Computed properties of AgCu2Al (R3m)

This crystal was derived from CoCu2Al (R3m; itself made from Al by substitution) by replacing Co by Ag.

How was it computed?
VASP relaxed the cell in PBEsol, with PBE PAW potentials (Al, Cu, Ag), a 500 eV cutoff, Gaussian smearing of 0.1 eV. A copy was also relaxed with the machine-learned potential MACE-MPA-0.

Computing times, on virtual CPUs of a shared server
Method | k-points | One run
PBEsol (VASP) | 16×16×16 | 38 s on 12 CPUs
MACE-MPA-0 | n/a | under 1 s on 1 CPU
One run is the wall time to compute the 4-atom cell from scratch, at fixed geometry with those k-points, plus any analysis of its bands, orbitals and charges, which differs between methods.

The plasma energy is the unscreened one, from the bands' slopes on the Fermi surface, which was sampled on a fine grid of its own, and not on the k-mesh. It is not the plasmon's energy, which is shifted by transitions between bands. Among metals that have been measured, Drude fits to optical data mostly come within 10% of such values for simple and noble metals. They are up to about 40% lower for transition metals and their compounds, and lower still for strongly correlated ones. The mean over directions is a root mean square. The product ρλ of resistivity and mean free path follows from the Fermi surface alone, which was sampled on a fine grid of its own, and not on the k-mesh. It assumes one mean free path λ for all electrons, and gives neither ρ nor λ by itself. The smaller it is, the less resistivity a thin film's or wire's surfaces add. As a guide to real films it is rough: among metals that have been measured, fits to resistivity against thickness match it for some, and are larger for most, at times tenfold. The mean over directions is a harmonic one.

Where are the atoms?
The crystal is trigonal (R3m). Its primitive cell in extended XYZ format, in Å:
4
Lattice="1.3741 2.38 0 -1.3741 2.38 0 0 -1.5867 8.4342" pbc="T T T"
Al 0 0 0.142
Ag 0 0 6.283
Cu 0 1.587 4.084
Cu 0 3.173 2.142

What is known of its stability?
At 0 K, MACE-MPA-0 finds no imaginary vibration in a supercell of 64 atoms.

What does the calculation predict?
Method | Formation energy (eV/atom) | Volume per atom (Å³) | Drude plasma energy (mean over directions), in eV | Resistivity times mean free path, ρλ (mean over directions), in 10⁻¹⁶ Ω m²
PBEsol | 0.016 | 13.79 | 6.88 | 10.09
MACE-MPA-0 | 0.025 | 14.48 | n/a | n/a

It has no band gap in PBEsol.